Relaxed structures: CaMg2Ir

Films of CaMg2Ir were cut with (001), (010), (100) or (110) faces. Each has the bulk's composition, and bare surfaces. Indices refer to the conventional cell of the ordered crystal (Cmcm). The in-plane lattice was held at the bulk's, and all atoms relaxed.

The (001) surface of CaMg2Ir (Cmcm), 12.0 Å film, relaxed in r2SCAN:
12
Lattice="4.2406 0 0 -2.1203 5.1755 0 0 0 24.0507" pbc="T T F"
Mg 0 3.394 6.557
Ca 0 0.578 7.992
Ir 2.12 2.817 8.058
Mg 0 3.513 9.54
Mg 2.12 1.701 10.505
Ir 0 2.433 12.025
Ca 2.12 4.609 12.025
Mg 2.12 1.701 13.546
Mg 0 3.513 14.511
Ir 2.12 2.817 15.993
Ca 0 0.578 16.059
Mg 0 3.394 17.493

The (001) surface of CaMg2Ir (Cmcm), 12.0 Å film, relaxed in PBEsol:
12
Lattice="4.2209 0 0 -2.1105 5.1003 0 0 0 24.0507" pbc="T T F"
Mg 0 3.366 6.552
Ca 0 0.576 7.999
Ir 2.11 2.761 8.056
Mg 0 3.482 9.545
Mg 2.11 1.647 10.5
Ir 0 2.399 12.025
Ca 2.11 4.532 12.025
Mg 2.11 1.647 13.551
Mg 0 3.482 14.506
Ir 2.11 2.761 15.994
Ca 0 0.576 16.052
Mg 0 3.366 17.499

The (010) surface of CaMg2Ir (Cmcm), 10.2 Å film, relaxed in r2SCAN:
16
Lattice="8.0258 0 0 0 4.2406 0 0 0 22.0524" pbc="T T F"
Ca 2.006 0 6.518
Mg 4.556 2.12 7.539
Mg 7.483 2.12 7.539
Ir 6.019 0 8.424
Ir 2.006 2.12 8.48
Mg 0.499 0 9.326
Mg 3.514 0 9.326
Ca 6.019 2.12 10.481
Ca 2.006 2.12 11.571
Mg 4.512 0 12.726
Mg 7.527 0 12.726
Ir 2.006 0 13.628
Ir 6.019 2.12 13.573
Mg 0.543 2.12 14.514
Mg 3.47 2.12 14.514
Ca 6.019 0 15.535

The (010) surface of CaMg2Ir (Cmcm), 10.2 Å film, relaxed in PBEsol:
16
Lattice="8.0177 0 0 0 4.2209 0 0 0 22.0524" pbc="T T F"
Ca 2.004 0 6.591
Mg 4.547 2.11 7.567
Mg 7.48 2.11 7.567
Ir 6.013 0 8.459
Ir 2.004 2.11 8.52
Mg 0.493 0 9.38
Mg 3.516 0 9.38
Ca 6.013 2.11 10.483
Ca 2.004 2.11 11.57
Mg 4.502 0 12.673
Mg 7.525 0 12.673
Ir 6.013 2.11 13.532
Ir 2.004 0 13.593
Mg 0.538 2.11 14.486
Mg 3.471 2.11 14.486
Ca 6.013 0 15.462

The (100) surface of CaMg2Ir (Cmcm), 10.6 Å film, relaxed in r2SCAN:
40
Lattice="8.0258 0 0 0 10.351 0 0 0 21.4462" pbc="T T F"
Mg 0.377 1.659 6.506
Mg 3.636 1.659 6.506
Ca 2.006 4.719 6.543
Ca 6.019 5.632 6.543
Mg 4.39 8.692 6.506
Mg 7.648 8.692 6.506
Ir 6.019 2.818 6.642
Ir 2.006 7.533 6.642
Ir 2.006 2.458 8.468
Ir 6.019 7.893 8.468
Ca 6.019 0.592 8.57
Mg 4.51 3.481 8.648
Mg 7.529 3.481 8.648
Mg 0.497 6.87 8.648
Mg 3.516 6.87 8.648
Ca 2.006 9.759 8.57
Mg 0.523 1.677 10.723
Mg 3.49 1.677 10.723
Ir 6.019 2.716 10.723
Ca 2.006 4.571 10.723
Ca 6.019 5.78 10.723
Ir 2.006 7.635 10.723
Mg 4.536 8.674 10.723
Mg 7.503 8.674 10.723
Mg 4.51 3.481 12.799
Mg 7.529 3.481 12.799
Mg 0.497 6.87 12.799
Mg 3.516 6.87 12.799
Ca 6.019 0.592 12.876
Ca 2.006 9.759 12.876
Ir 2.006 2.458 12.979
Ir 6.019 7.893 12.979
Ir 6.019 2.818 14.804
Ir 2.006 7.533 14.804
Mg 0.377 1.659 14.94
Mg 3.636 1.659 14.94
Ca 2.006 4.719 14.904
Ca 6.019 5.632 14.904
Mg 4.39 8.692 14.94
Mg 7.648 8.692 14.94

The (100) surface of CaMg2Ir (Cmcm), 10.6 Å film, relaxed in PBEsol:
40
Lattice="8.0177 0 0 0 10.2005 0 0 0 21.4462" pbc="T T F"
Mg 0.378 1.616 6.526
Mg 3.631 1.616 6.526
Ca 2.004 4.651 6.545
Ca 6.013 5.549 6.545
Mg 4.387 8.584 6.526
Mg 7.64 8.584 6.526
Ir 6.013 2.768 6.664
Ir 2.004 7.432 6.664
Ir 2.004 2.435 8.489
Ir 6.013 7.766 8.489
Ca 6.013 0.592 8.584
Ca 2.004 9.608 8.584
Mg 4.497 3.461 8.657
Mg 7.53 3.461 8.657
Mg 0.488 6.739 8.657
Mg 3.521 6.739 8.657
Mg 0.517 1.636 10.723
Mg 3.492 1.636 10.723
Ir 6.013 2.679 10.723
Ca 2.004 4.502 10.723
Ca 6.013 5.698 10.723
Ir 2.004 7.521 10.723
Mg 4.526 8.565 10.723
Mg 7.5 8.565 10.723
Mg 4.497 3.461 12.789
Mg 7.53 3.461 12.789
Mg 0.488 6.739 12.789
Mg 3.521 6.739 12.789
Ca 6.013 0.592 12.862
Ca 2.004 9.608 12.862
Ir 2.004 2.435 12.957
Ir 6.013 7.766 12.957
Ir 6.013 2.768 14.782
Ir 2.004 7.432 14.782
Mg 0.378 1.616 14.92
Mg 3.631 1.616 14.92
Ca 2.004 4.651 14.901
Ca 6.013 5.549 14.901
Mg 4.387 8.584 14.92
Mg 7.64 8.584 14.92

The (110) surface of CaMg2Ir (Cmcm), 11.7 Å film, relaxed in r2SCAN:
24
Lattice="8.0258 0 0 0 5.5929 0 0 0 23.4507" pbc="T T F"
Mg 4.371 4.842 6.476
Mg 7.667 4.842 6.476
Ir 2.006 3.913 7.073
Ca 6.019 2.164 7.65
Ca 2.006 1.124 7.95
Ir 6.019 4.994 8.538
Mg 0.505 4.047 9.165
Mg 3.508 4.047 9.165
Mg 4.514 0.877 10.385
Mg 7.525 0.877 10.385
Ir 2.006 5.541 10.844
Ca 6.019 3.81 11.492
Ca 2.006 2.741 11.959
Ir 6.019 1.009 12.607
Mg 0.501 0.08 13.065
Mg 3.512 0.08 13.065
Mg 4.518 2.503 14.285
Mg 7.521 2.503 14.285
Ir 2.006 1.556 14.913
Ca 6.019 5.426 15.501
Ca 2.006 4.386 15.8
Ir 6.019 2.637 16.378
Mg 0.358 1.708 16.974
Mg 3.655 1.708 16.974

The (110) surface of CaMg2Ir (Cmcm), 11.7 Å film, relaxed in PBEsol:
24
Lattice="8.0177 0 0 0 5.5197 0 0 0 23.4507" pbc="T T F"
Mg 4.363 4.767 6.503
Mg 7.664 4.767 6.503
Ir 2.004 3.827 7.103
Ca 6.013 2.114 7.665
Ca 2.004 1.079 7.978
Ir 6.013 4.904 8.575
Mg 0.497 3.95 9.196
Mg 3.512 3.95 9.196
Mg 4.504 0.879 10.385
Mg 7.523 0.879 10.385
Ir 2.004 5.473 10.843
Ca 6.013 3.761 11.487
Ca 2.004 2.704 11.964
Ir 6.013 0.992 12.607
Mg 0.495 0.066 13.066
Mg 3.514 0.066 13.066
Mg 4.506 2.514 14.255
Mg 7.521 2.514 14.255
Ir 2.004 1.561 14.876
Ca 6.013 5.385 15.473
Ca 2.004 4.35 15.785
Ir 6.013 2.637 16.348
Mg 0.354 1.697 16.948
Mg 3.655 1.697 16.948
